Relaxed structures from a DFT study of InGaZnO4 (R3m) with Nb on 25% of the In sites (3.1×10²¹ cm⁻³); crystal with Ga and Zn in separate layers, periodic array of neutral dopants, at the undoped r2SCAN lattice

They can include metastable forms, forms that only their symmetry keeps from distorting, and reference structures, such as a clean host or a free molecule. Many lattices were held, and may come from another functional.

A doped cell (4 Ga, 3 In, 1 Nb, 16 O and 4 Zn atoms, net moment 1.7 μB), relaxed in r2SCAN on the undoped crystal's lattice:
28
Lattice="-3.3106 5.7342 0 6.6213 0 0 0 -3.8228 -8.5883" pbc="T T T"
O 3.311 -1.926 -8.057
O -1.646 0.958 -8.058
O 1.646 0.958 -8.058
O 0 -1.914 -8.039
Ga 0 -1.913 -6.065
Ga 3.311 -1.896 -6.092
O 1.655 -0.958 -6.097
O 4.966 -0.958 -6.097
Ga -1.671 0.945 -6.091
Ga 1.671 0.945 -6.091
O 3.311 1.911 -6.099
O 0 1.909 -5.889
O 1.685 0.939 -4.118
O 4.936 0.939 -4.118
O 3.311 3.823 -4.104
O 0 3.852 -4.118
Nb 0 1.91 -3.268
In 1.655 -0.957 -3.028
In 4.966 -0.957 -3.028
In 3.311 1.91 -3.027
O 3.311 -0.003 -1.988
O 0 0.097 -2.043
O -1.573 2.817 -2.043
O 1.573 2.817 -2.043
Zn 0 0.021 -0.055
Zn 3.311 -0.003 -0.053
Zn -1.635 2.852 -0.056
Zn 1.635 2.852 -0.056

A doped cell (Ga4In3NbZn4O16, net moment 1.6 μB), relaxed in r2SCAN on the undoped crystal's lattice:
{"group": "R3m", "cell": {"a": 6.621, "c": 25.765}, "sites": [["Ga", "3a", 0, 0, 0.568], ["Ga", "9b", 0.0011, 0.5005, 0.5692], ["In", "9b", 0.0007, 0.5004, 0.7851], ["Nb", "3a", 0, 0, 0.7833], ["O", "3a", 0, 0, 0.0776], ["O", "3a", 0, 0, 0.4917], ["O", "3a", 0, 0, 0.644], ["O", "3a", 0, 0, 0.9055], ["O", "9b", 0.0019, 0.501, 0.9006], ["O", "9b", 0.0146, 0.5073, 0.4919], ["O", "9b", 0.1681, 0.3362, 0.9794], ["O", "9b", 0.1717, 0.3434, 0.4109], ["Zn", "3a", 0, 0, 0.0002], ["Zn", "9b", 0.1676, 0.3351, 0.3339]]}
